Relaxed structures: In2TeS

Hydrostatic pressure was applied to In2TeS. The atoms and the lattice relaxed at each pressure.

In2TeS (R-3m), at 2 GPa, relaxed in PBEsol (GPAW):
{"group": "R-3m", "cell": {"a": 4.13, "c": 19.767}, "sites": [["In", "6c", 0, 0, 0.2592], ["S", "3a", 0, 0, 0], ["Te", "3b", 0, 0, 0.5]]}

In2TeS (R-3m), at 4 GPa, relaxed in PBEsol (GPAW):
{"group": "R-3m", "cell": {"a": 4.099, "c": 19.505}, "sites": [["In", "6c", 0, 0, 0.2594], ["S", "3a", 0, 0, 0], ["Te", "3b", 0, 0, 0.5]]}
